Computed properties of BaCuZnGa (R3m)

This crystal was derived from BaCuZnAl (R3m) by replacing Al by Ga.

Method
r2SCAN: meta-GGA DFT (our DFT code), gave the structure
HSE06: hybrid DFT (our DFT code), relaxed for itself
PBEsol: plane-wave DFT (our DFT code), relaxed for itself
SevenNet-0: machine-learned potential, relaxed for itself

Computing times, on virtual CPUs of a shared Intel Xeon server
Method | k-points | One run
r2SCAN (our DFT code) | 9×9×9 | 2.9 min on 1 CPU
PBEsol (our DFT code) | 9×9×9 | 1.8 min on 1 CPU
TM (VASP) | 9×9×9 | not given
r2SCAN+SOC (our DFT code) | 9×9×9 | 2.9 min on 2 CPUs
HSE06 (our DFT code) | 7×7×7 | 1.8 min on 4 CPUs
SevenNet-0 | n/a | under 1 s on 1 CPU
One run is the wall time to compute the 4-atom cell from scratch, at fixed geometry with those k-points, plus any analysis of its bands, orbitals and charges, which differs between methods.

The Fermi velocity is from interpolated bands, which at times puts it 10 to 20% too low. HSE06 tends to make a metal's bands too wide and its moments too large, so a GGA is often nearer to measurement. The density of states is a broadened average over interpolated bands, and can be 20% or more from the value at the Fermi level itself.

Structure
data_BaCuZnGa
_symmetry_space_group_name_H-M 'R3m'
_symmetry_Int_Tables_number 160
_cell_length_a 4.31
_cell_length_b 4.31
_cell_length_c 17.532
_cell_angle_alpha 90
_cell_angle_beta 90
_cell_angle_gamma 120
loop_
_atom_site_label
_atom_site_fract_x
_atom_site_fract_y
_atom_site_fract_z
Ga1 0 0 0.5122
Cu1 0 0 0.1853
Zn1 0 0 0.8089
Ba1 0 0 0.999

Properties
Property | r2SCAN | HSE06 | PBEsol | SevenNet-0
Formation energy (eV/atom) | −0.279 | −0.271 | −0.243 | −0.274
Volume per atom (Å³) | 23.51 | 24.32 | 22.74 | 24.07
Bulk modulus (GPa) | n/a | n/a | 50 | 45
Density of states at E_F (states/eV per atom) | 0.58 | 0.40 | 0.62 | n/a
Shear modulus (GPa) | n/a | n/a | 23 | 15
Debye temperature from elasticity (K) | n/a | n/a | 228 | 189
Highest phonon at Γ (cm⁻¹) | 204 | 194 | 211 | 176
Mean Fermi velocity (10⁵ m/s) | 4.6 | 5.5 | 4.4 | n/a

It has no band gap in r2SCAN, and the states at the Fermi level are mainly Ga p and Ba d. It has none in HSE06 either.

Stability
At 0 K, r2SCAN finds no imaginary vibration at the zone centre.